Monoclinic BaAuN from first principles

BaAuN was modelled from BaCuN (C2/c) by replacing Cu by Au.

The geometry is from r2SCAN (VASP, 520 eV cutoff) under symmetry constraints. Single-point runs followed with the hybrid HSE06 (Quantum ESPRESSO). Values from PBEsol (VASP) follow a separate relaxation.

Computing times, on virtual CPUs of a shared Intel Xeon server
Method | k-points | One run
r2SCAN (VASP) | 4×4×2 | not given
r2SCAN (GPAW) | 4×4×2 | 32 min on 8 CPUs
PBEsol (VASP) | 4×4×2 | not given
TM (VASP) | 4×4×2 | not given
HSE06 (Quantum ESPRESSO) | 2×2×1 | not given
HSE12s (VASP) | 2×2×1 | not given
One run is the wall time to compute the 18-atom cell from scratch, at fixed geometry with those k-points, plus any analysis of its bands, orbitals and charges, which differs between methods.

A machine-learned potential finds that this structure, once disturbed, distorts and gains at least 9 meV per atom.

The crystal is monoclinic (C2/c). Its primitive cell in extended XYZ format, in Å:
18
Lattice="7.8746 -2.8579 0.0429 7.8746 2.8579 0.0429 -2.2602 0 9.1968" pbc="T T T"
N -1.13 0 4.598
N 0 0 0
N 9.533 -0.027 3.578
N 3.956 0.027 5.705
N 5.086 -0.027 1.107
N 8.403 0.027 8.176
Au 2.807 1.429 4.62
Au 3.937 -1.429 0.021
Au 7.976 -1.363 4.004
Au 5.513 1.363 5.279
Au 6.643 -1.363 0.68
Au 6.846 1.363 8.602
Ba 6.179 -1.362 6.94
Ba 7.31 1.362 2.342
Ba 10.169 -1.504 1.211
Ba 3.32 1.504 8.071
Ba 4.45 -1.504 3.473
Ba 9.039 1.504 5.81

Property | r2SCAN | HSE06 | PBEsol
Band gap (eV) | 0.21 | 0.72 | 0.00
Formation energy (eV/atom) | −0.476 | n/a | −0.414
Volume per atom (Å³) | 23.03 | n/a | 22.19

The r2SCAN gap is so narrow that the bands may be crossed or inverted. In GPAW, r2SCAN gives a formation energy of −0.386 eV/atom. mBJ in the program VASP has no result, as it failed a test of convergence.

At 0 K, the machine-learned potential PET-OMat-S finds it unstable, with imaginary vibration at the zone centre (down to 169i cm⁻¹).